Relaxed structures: NiCu2Al3

In NiCu2Al3, every Cu atom was replaced by Ru or Rh. Each began in the structure of NiCu2Al3, and the atoms and the lattice relaxed within its symmetry.

NiCu2Al3 (P-3m1), relaxed in r2SCAN (our DFT code):
{"group": "P-3m1", "cell": {"a": 4.13, "c": 5.056}, "sites": [["Al", "1a", 0, 0, 0], ["Al", "2d", "1/3", "2/3", 0.66], ["Cu", "2d", "1/3", "2/3", 0.1668], ["Ni", "1b", 0, 0, 0.5]]}

NiCu2Al3 (P-3m1), relaxed in LDA (GPAW):
{"group": "P-3m1", "cell": {"a": 4.085, "c": 5.0}, "sites": [["Al", "1a", 0, 0, 0], ["Al", "2d", "1/3", "2/3", 0.66], ["Cu", "2d", "1/3", "2/3", 0.1667], ["Ni", "1b", 0, 0, 0.5]]}

NiRu2Al3 (P-3m1), relaxed in r2SCAN (our DFT code):
{"group": "P-3m1", "cell": {"a": 4.165, "c": 5.08}, "sites": [["Al", "1a", 0, 0, 0], ["Al", "2d", "1/3", "2/3", 0.6693], ["Ni", "1b", 0, 0, 0.5], ["Ru", "2d", "1/3", "2/3", 0.175]]}

NiRh2Al3 (P-3m1), relaxed in LDA (GPAW):
{"group": "P-3m1", "cell": {"a": 4.136, "c": 5.078}, "sites": [["Al", "1a", 0, 0, 0], ["Al", "2d", "1/3", "2/3", 0.6608], ["Ni", "1b", 0, 0, 0.5], ["Rh", "2d", "1/3", "2/3", 0.1688]]}
